Relaxed structures: Mo2Pt4NiSi5

A uniaxial stress strained Mo2Pt4NiSi5 along [001]. Positive strain is tensile. Indices refer to the conventional cell of the ordered crystal (Pm). The atoms and the rest of the lattice relaxed, so that the only stress is the imposed one.

Mo2Pt4NiSi5 (Pm), -2% uniaxial strain along [001], relaxed in r2SCAN (VASP):
{"group": "Pm", "cell": {"a": 5.495, "b": 3.464, "c": 9.189, "beta": 91.44}, "sites": [["Mo", "1a", 0.0041, 0, 0.5972], ["Mo", "1a", 0.5067, 0, 0.3928], ["Ni", "1b", 0.1577, 0.5, 0.7799], ["Pt", "1a", 0.001, 0, 0.2866], ["Pt", "1a", 0.503, 0, 0.716], ["Pt", "1b", 0.4937, 0.5, 0.9737], ["Pt", "1b", 0.9887, 0.5, 0.0348], ["Si", "1a", 0.3354, 0, 0.1228], ["Si", "1a", 0.8746, 0, 0.8652], ["Si", "1b", 0.1833, 0.5, 0.4402], ["Si", "1b", 0.674, 0.5, 0.5713], ["Si", "1b", 0.6803, 0.5, 0.2193]]}

Mo2Pt4NiSi5 (Pm), -2% uniaxial strain along [001], relaxed in PBEsol (VASP):
{"group": "Pm", "cell": {"a": 5.448, "b": 3.47, "c": 9.112, "beta": 91.38}, "sites": [["Mo", "1a", 0.004, 0, 0.5976], ["Mo", "1a", 0.5062, 0, 0.3933], ["Ni", "1b", 0.155, 0.5, 0.7796], ["Pt", "1a", 0.4978, 0, 0.7153], ["Pt", "1a", 0.9993, 0, 0.2871], ["Pt", "1b", 0.4997, 0.5, 0.9698], ["Pt", "1b", 0.9949, 0.5, 0.0375], ["Si", "1a", 0.3364, 0, 0.1209], ["Si", "1a", 0.8721, 0, 0.8672], ["Si", "1b", 0.1826, 0.5, 0.4398], ["Si", "1b", 0.6749, 0.5, 0.5719], ["Si", "1b", 0.6795, 0.5, 0.22]]}

Mo2Pt4NiSi5 (Pm), -1% uniaxial strain along [001], relaxed in r2SCAN (VASP):
{"group": "Pm", "cell": {"a": 5.49, "b": 3.442, "c": 9.283, "beta": 91.55}, "sites": [["Mo", "1a", 0.0048, 0, 0.597], ["Mo", "1a", 0.5077, 0, 0.3921], ["Ni", "1b", 0.157, 0.5, 0.7818], ["Pt", "1a", 0.0018, 0, 0.2872], ["Pt", "1a", 0.5032, 0, 0.7151], ["Pt", "1b", 0.4933, 0.5, 0.9746], ["Pt", "1b", 0.9881, 0.5, 0.035], ["Si", "1a", 0.3339, 0, 0.1233], ["Si", "1a", 0.8747, 0, 0.8641], ["Si", "1b", 0.1841, 0.5, 0.4405], ["Si", "1b", 0.6733, 0.5, 0.5706], ["Si", "1b", 0.6806, 0.5, 0.2187]]}

Mo2Pt4NiSi5 (Pm), -1% uniaxial strain along [001], relaxed in PBEsol (VASP):
{"group": "Pm", "cell": {"a": 5.447, "b": 3.445, "c": 9.205, "beta": 91.48}, "sites": [["Mo", "1a", 0.0049, 0, 0.5976], ["Mo", "1a", 0.5072, 0, 0.3924], ["Ni", "1b", 0.1545, 0.5, 0.7818], ["Pt", "1a", 0.0002, 0, 0.2878], ["Pt", "1a", 0.4981, 0, 0.7142], ["Pt", "1b", 0.4993, 0.5, 0.9705], ["Pt", "1b", 0.9941, 0.5, 0.0378], ["Si", "1a", 0.3349, 0, 0.1215], ["Si", "1a", 0.8717, 0, 0.8661], ["Si", "1b", 0.1834, 0.5, 0.4403], ["Si", "1b", 0.6746, 0.5, 0.5709], ["Si", "1b", 0.6797, 0.5, 0.2192]]}

Mo2Pt4NiSi5 (Pm), +1% uniaxial strain along [001], relaxed in r2SCAN (VASP):
{"group": "Pm", "cell": {"a": 5.481, "b": 3.4, "c": 9.471, "beta": 91.75}, "sites": [["Mo", "1a", 0.0058, 0, 0.5966], ["Mo", "1a", 0.5094, 0, 0.3906], ["Ni", "1b", 0.1561, 0.5, 0.7849], ["Pt", "1a", 0.0032, 0, 0.2882], ["Pt", "1a", 0.5038, 0, 0.7137], ["Pt", "1b", 0.4925, 0.5, 0.9767], ["Pt", "1b", 0.9871, 0.5, 0.0352], ["Si", "1a", 0.3311, 0, 0.1244], ["Si", "1a", 0.8753, 0, 0.8619], ["Si", "1b", 0.1854, 0.5, 0.4411], ["Si", "1b", 0.6716, 0.5, 0.5691], ["Si", "1b", 0.6812, 0.5, 0.2176]]}

Mo2Pt4NiSi5 (Pm), +1% uniaxial strain along [001], relaxed in PBEsol (VASP):
{"group": "Pm", "cell": {"a": 5.443, "b": 3.398, "c": 9.391, "beta": 91.63}, "sites": [["Mo", "1a", 0.0059, 0, 0.5976], ["Mo", "1a", 0.5091, 0, 0.3908], ["Ni", "1b", 0.1536, 0.5, 0.7852], ["Pt", "1a", 0.002, 0, 0.289], ["Pt", "1a", 0.4984, 0, 0.7127], ["Pt", "1b", 0.4988, 0.5, 0.9721], ["Pt", "1b", 0.9932, 0.5, 0.038], ["Si", "1a", 0.3322, 0, 0.1226], ["Si", "1a", 0.8711, 0, 0.8639], ["Si", "1b", 0.185, 0.5, 0.4412], ["Si", "1b", 0.6731, 0.5, 0.5691], ["Si", "1b", 0.6803, 0.5, 0.2177]]}

Mo2Pt4NiSi5 (Pm), +2% uniaxial strain along [001], relaxed in r2SCAN (VASP):
{"group": "Pm", "cell": {"a": 5.477, "b": 3.38, "c": 9.565, "beta": 91.83}, "sites": [["Mo", "1a", 0.0063, 0, 0.5965], ["Mo", "1a", 0.5103, 0, 0.3899], ["Ni", "1b", 0.1559, 0.5, 0.7862], ["Pt", "1a", 0.0038, 0, 0.2886], ["Pt", "1a", 0.5043, 0, 0.7132], ["Pt", "1b", 0.4918, 0.5, 0.9779], ["Pt", "1b", 0.9865, 0.5, 0.0351], ["Si", "1a", 0.3296, 0, 0.1249], ["Si", "1a", 0.8758, 0, 0.8608], ["Si", "1b", 0.186, 0.5, 0.4413], ["Si", "1b", 0.6707, 0.5, 0.5684], ["Si", "1b", 0.6815, 0.5, 0.2172]]}

Mo2Pt4NiSi5 (Pm), +2% uniaxial strain along [001], relaxed in PBEsol (VASP):
{"group": "Pm", "cell": {"a": 5.441, "b": 3.376, "c": 9.484, "beta": 91.69}, "sites": [["Mo", "1a", 0.0063, 0, 0.5977], ["Mo", "1a", 0.51, 0, 0.39], ["Ni", "1b", 0.1533, 0.5, 0.7866], ["Pt", "1a", 0.0028, 0, 0.2895], ["Pt", "1a", 0.4987, 0, 0.712], ["Pt", "1b", 0.4984, 0.5, 0.9731], ["Pt", "1b", 0.9928, 0.5, 0.038], ["Si", "1a", 0.3309, 0, 0.1231], ["Si", "1a", 0.8709, 0, 0.8629], ["Si", "1b", 0.1856, 0.5, 0.4417], ["Si", "1b", 0.6723, 0.5, 0.5683], ["Si", "1b", 0.6807, 0.5, 0.2171]]}

Mo2Pt4NiSi5 (Pm), +2% uniaxial strain along [001], other dimensions held, relaxed in r2SCAN (VASP):
{"group": "Pm", "cell": {"a": 5.485, "b": 3.421, "c": 9.565, "beta": 91.69}, "sites": [["Mo", "1a", 0.0067, 0, 0.5959], ["Mo", "1a", 0.5096, 0, 0.3907], ["Ni", "1b", 0.1569, 0.5, 0.7846], ["Pt", "1a", 0.0035, 0, 0.2881], ["Pt", "1a", 0.5061, 0, 0.7137], ["Pt", "1b", 0.4897, 0.5, 0.9791], ["Pt", "1b", 0.9848, 0.5, 0.0339], ["Si", "1a", 0.3299, 0, 0.1251], ["Si", "1a", 0.8777, 0, 0.8612], ["Si", "1b", 0.1845, 0.5, 0.4405], ["Si", "1b", 0.671, 0.5, 0.5692], ["Si", "1b", 0.6822, 0.5, 0.218]]}

Mo2Pt4NiSi5 (Pm), +2% uniaxial strain along [001], other dimensions held, relaxed in PBEsol (VASP):
{"group": "Pm", "cell": {"a": 5.446, "b": 3.42, "c": 9.484, "beta": 91.59}, "sites": [["Mo", "1a", 0.0067, 0, 0.597], ["Mo", "1a", 0.5094, 0, 0.3909], ["Ni", "1b", 0.1541, 0.5, 0.7849], ["Pt", "1a", 0.0024, 0, 0.2889], ["Pt", "1a", 0.5004, 0, 0.7128], ["Pt", "1b", 0.4964, 0.5, 0.9742], ["Pt", "1b", 0.9913, 0.5, 0.0369], ["Si", "1a", 0.3311, 0, 0.123], ["Si", "1a", 0.8732, 0, 0.8633], ["Si", "1b", 0.1839, 0.5, 0.4406], ["Si", "1b", 0.6724, 0.5, 0.5693], ["Si", "1b", 0.6813, 0.5, 0.2181]]}
